Crystal record: WAs2 (Cmc21)

WAs2 was built from WP2 (Cmc21) by replacing P by As.

Method
VASP relaxed the cell in PBEsol, with PBE PAW potentials (As, W_sv), a 450 eV cutoff, Gaussian smearing of 0.1 eV. A copy was also relaxed with the machine-learned potential PET-OMat-S.

Computing times, on virtual CPUs of a shared server
Method | k-points | One run
PBEsol (VASP) | 13×13×8 | 2.6 min on 2 CPUs
PET-OMat-S | n/a | under 1 s on 1 CPU
One run is the wall time to compute the 6-atom cell from scratch, at fixed geometry with those k-points, plus any analysis of its bands, orbitals and charges, which differs between methods.

The density of states is a broadened average over interpolated bands, and can be 20% or more from the value at the Fermi level itself.

Structure
The crystal is orthorhombic, Cmc21 (No. 36), with a = 3.263 Å, b = 11.709 Å, c = 5.282 Å. Its sites are As 4a (0, 0.0669, 0.874), 4a (0, 0.2064, 0.210); W 4a (0, 0.5943, 0.498).

Properties
Property | PBEsol | PET-OMat-S
Formation energy (eV/atom) | −0.053 | 0.022
Volume per atom (Å³) | 16.82 | 17.42
Bulk modulus (GPa) | n/a | 146
Density of states within 0.4 eV of E_F (states/eV per atom) | 0.26 | n/a

It has no band gap in PBEsol, and the states at the Fermi level are mainly W d.

Stability
At 0 K, PET-OMat-S finds no imaginary vibration in a supercell of 48 atoms.